Crystal record: AgCuCdGeSe3S (P1)

AgCuCdGeSe3S was built from AgCuCdGeSe4 (I-4) by replacing 25% of the Se by S in an ordered pattern.

r2SCAN: meta-GGA DFT, gave the structure
HSE06: hybrid DFT, relaxed for itself
PBEsol: plane-wave DFT, relaxed for itself

Computing times, on virtual CPUs of a shared AMD EPYC server
Method | k-points | One run
r2SCAN | 6×6×6 | 5.1 min on 2 CPUs
PBEsol | 6×6×6 | 3.5 min on 1 CPU
r2SCAN+rVV10 | 6×6×6 | 3.1 min on 1 CPU
HSE06 | 3×3×3 | 2.8 min on 1 CPU
One run is the wall time to compute the 8-atom cell from scratch, at fixed geometry with those k-points, plus any analysis of its bands, orbitals and charges, which differs between methods. Semilocal runs correct the energies, forces and stresses of HSE06 for a coarse k-mesh, and a single run's time leaves them out.

The formation energy's elemental references include the S8 molecule. The HSE06 k-mesh is coarse, which can put its gap about 0.05 eV off.

Band gap (eV): r2SCAN gives 0.26, HSE06 gives 0.98, PBEsol gives 0.00
Formation energy (eV/atom): r2SCAN gives −0.416, HSE06 gives −0.448, PBEsol gives −0.312
Volume per atom (Å³): r2SCAN gives 23.77, HSE06 gives 24.05, PBEsol gives 23.19
Bulk modulus (GPa): PBEsol gives 63
Harmonic-mean electron mass (m_e): HSE06 gives 0.114
Harmonic-mean hole mass (m_e): HSE06 gives 0.29

The r2SCAN gap is so narrow that the bands may be crossed or inverted.

At 0 K, r2SCAN finds no imaginary vibration at the zone centre.

Triclinic, P1 (No. 1), with a = 5.800 Å, b = 5.830 Å, c = 6.930 Å, α = 114.7°, β = 113.9°, γ = 90.5°
Cu (0.488, 0.516, 0.010)
Ge (0.253, 0.753, 0.494)
S (0.374, 0.838, 0.255)
Se (0.587, 0.631, 0.751), (0.876, 0.409, 0.233), (0.160, 0.123, 0.752)
Ag (0.018, 0.986, 0.013)
Cd (0.744, 0.245, 0.491)

Cd has 1 S at 2.60 and 3 Se at 2.67 to 2.69 Å; Cu has 1 S at 2.25 and 3 Se at 2.41 to 2.42 Å; Ag has 1 S at 2.50 and 3 Se at 2.63 to 2.65 Å.